Crystal record: Zr3Ni4Ge4 (Immm)

The starting structure is a calculated one from the Materials Cloud three-dimensional crystals database, as copied in the data set Massive Atomic Diversity.

How was it computed?
The geometry is from r2SCAN (VASP, 500 eV cutoff) under symmetry constraints. Single-point runs followed with vdW-DF3-opt1 (Quantum ESPRESSO). Values from the machine-learned potential MACE-MPA-0 follow a separate relaxation.

Computing times, on virtual CPUs of a shared Intel Xeon server
Method | k-points | One run
r2SCAN (VASP) | 8×8×8 | not given
r2SCAN (GPAW) | 8×8×8 | 30 min on 8 CPUs
vdW-DF3-opt1 (Quantum ESPRESSO) | 8×8×8 | not given
MACE-MPA-0 | n/a | under 1 s on 1 CPU
One run is the wall time to compute the 11-atom cell from scratch, at fixed geometry with those k-points, plus any analysis of its bands, orbitals and charges, which differs between methods.

The properties listed below are for a state with no moment on Ni. vdW-DF3-opt1 is a nonlocal van der Waals functional of the third generation, whose exchange and kernel were fitted together to molecular dimers. The density of states is a broadened average over interpolated bands, and can be 20% or more from the value at the Fermi level itself.

Where are the atoms?
The crystal is orthorhombic (Immm). Its primitive cell in POSCAR format:
Zr3Ni4Ge4
1.0
-3.917 0 0
0 6.4986 0
1.9585 -3.2493 -6.4701
Ni Ge Zr
4 4 3
Direct
0.6771 0.9778 0.3543
0.3229 0.0222 0.6457
0.6771 0.3764 0.3543
0.3229 0.6236 0.6457
0.5 0.6994 0
0.5 0.3006 0
0.7868 0.7868 0.5736
0.2132 0.2132 0.4264
0 0 0
0.1284 0.6284 0.2569
0.8716 0.3716 0.7431

What is known of its stability?
At 0 K, MACE-MPA-0 finds no imaginary vibration in a supercell of 44 atoms.

What does the calculation predict?
Method | Formation energy (eV/atom) | Volume per atom (Å³) | Bulk modulus (GPa) | Density of states within 0.4 eV of E_F (states/eV per atom)
r2SCAN | −0.772 | 14.97 | n/a | 0.41
MACE-MPA-0 | −0.718 | 15.28 | 159 | n/a
vdW-DF3-opt1 | n/a | n/a | n/a | 0.45

It has no band gap in r2SCAN, and the states at the Fermi level are mainly Ni d and Zr d.